Relaxed structures: CaMgSi2P4

Films of CaMgSi2P4 with (100) faces were cut to different thicknesses. Each has the bulk's composition, and bare surfaces. The in-plane lattice was held at the bulk's, and all atoms relaxed.

CaMgSi2P4 (I-4), relaxed in PBEsol:
{"group": "I-4", "cell": {"a": 6.311, "c": 8.246}, "sites": [["Ca", "2a", 0, 0, 0], ["Mg", "2d", 0, 0.5, 0.75], ["P", "8g", 0.1882, 0.2362, 0.3629], ["Si", "2b", 0, 0, 0.5], ["Si", "2c", 0, 0.5, 0.25]]}

The (100) surface of CaMgSi2P4 (I-4), 6.3 Å film, relaxed in PBEsol:
16
Lattice="6.3112 0 0 0 8.2455 0 0 0 19.1367" pbc="T T F"
P 2.16 6.465 6.458
P 4.329 1.51 6.819
Si 3.023 8.093 7.605
Ca 2.902 4.016 7.787
Mg 0.522 6.71 8.267
Si 5.571 1.54 8.644
P 1.503 1.301 8.818
P 4.511 7.469 9.247
P 4.955 3.346 9.89
P 1.653 5.424 10.319
Si 3.896 5.663 10.493
Mg 2.633 2.588 10.87
Ca 0.253 8.139 11.35
Si 0.132 3.97 11.532
P 5.138 5.633 12.318
P 0.996 2.343 12.678

The (100) surface of CaMgSi2P4 (I-4), 9.5 Å film, relaxed in PBEsol:
24
Lattice="6.3112 0 0 0 8.2455 0 0 0 22.2922" pbc="T T F"
P 2.125 6.517 6.439
P 4.81 0.807 6.709
Si 2.999 8.033 7.717
Mg 0.113 7.125 7.787
Ca 2.857 4.252 7.992
Si 5.802 1.672 8.443
P 1.626 1.308 8.894
P 4.196 7.402 9.53
P 4.843 3.064 9.849
P 1.355 5.512 9.941
Mg 3.156 1.438 11.146
Si 0 4.205 11.146
Si 3.156 6.216 11.146
Ca 0 8.071 11.146
P 1.468 3.064 12.444
P 4.956 5.512 12.352
P 2.116 7.402 12.763
P 4.685 1.308 13.398
Si 0.51 1.672 13.849
Ca 3.454 4.252 14.301
Mg 6.199 7.125 14.505
Si 3.313 8.033 14.576
P 1.501 0.807 15.584
P 4.186 6.517 15.854

The (100) surface of CaMgSi2P4 (I-4), 12.6 Å film, relaxed in PBEsol:
32
Lattice="6.3112 0 0 0 8.2455 0 0 0 25.4477" pbc="T T F"
P 2.114 6.522 6.525
P 4.85 0.574 6.778
Ca 2.598 4.185 7.946
Si 3.014 7.976 7.851
Mg 0.129 7.043 7.958
Si 5.845 1.693 8.354
P 1.659 1.393 8.836
P 4.914 3.353 9.453
P 4.133 7.636 9.828
P 1.38 5.589 10.039
Mg 3.388 1.811 10.928
Si 6.286 4.18 11.059
Si 3.124 6.273 11.331
Ca 0.263 8.12 11.304
P 1.177 2.707 12.239
P 4.773 5.155 12.379
P 4.693 1.032 13.068
P 1.979 6.83 13.209
Si 0.032 2.15 14.117
Ca 2.893 3.998 14.144
Si 3.181 0.057 14.389
Mg 6.079 5.934 14.52
P 1.776 1.466 15.409
P 5.334 3.513 15.62
P 4.553 7.475 15.995
P 1.497 5.515 16.612
Si 3.622 5.816 17.094
Ca 0.557 0.062 17.501
Mg 3.026 2.92 17.49
Si 0.142 3.853 17.597
P 4.617 4.697 18.67
P 1.041 2.4 18.923

The (100) surface of CaMgSi2P4 (I-4), 15.8 Å film, relaxed in PBEsol:
40
Lattice="6.3112 0 0 0 8.2455 0 0 0 28.6033" pbc="T T F"
P 2.067 6.529 6.523
P 4.81 0.642 6.733
Si 2.987 7.994 7.816
Ca 2.672 4.228 8.004
Mg 0.081 7.055 7.963
Si 5.8 1.708 8.339
P 1.622 1.396 8.831
P 4.83 3.163 9.671
P 4.145 7.472 9.711
P 1.268 5.526 10.024
Mg 3.163 1.631 11.021
Ca 0.054 0.209 11.172
Si 6.197 4.196 11.171
Si 3.074 6.204 11.241
P 1.125 2.867 12.471
P 4.694 5.202 12.464
P 1.897 7.226 12.824
P 4.631 1.17 13.142
Si 3.156 0.006 14.302
Si 0 2.092 14.302
Ca 3.156 3.623 14.302
Mg 0 6.231 14.302
P 1.68 1.17 15.462
P 4.414 7.226 15.779
P 5.186 2.867 16.132
P 1.617 5.202 16.139
Ca 6.257 0.209 17.431
Si 0.114 4.196 17.433
Si 3.237 6.204 17.362
Mg 3.148 1.631 17.582
P 5.043 5.526 18.579
P 1.481 3.163 18.932
P 2.166 7.472 18.892
P 4.69 1.396 19.773
Si 0.512 1.708 20.265
Ca 3.639 4.228 20.599
Mg 6.231 7.055 20.64
Si 3.324 7.994 20.787
P 1.501 0.642 21.87
P 4.244 6.529 22.081
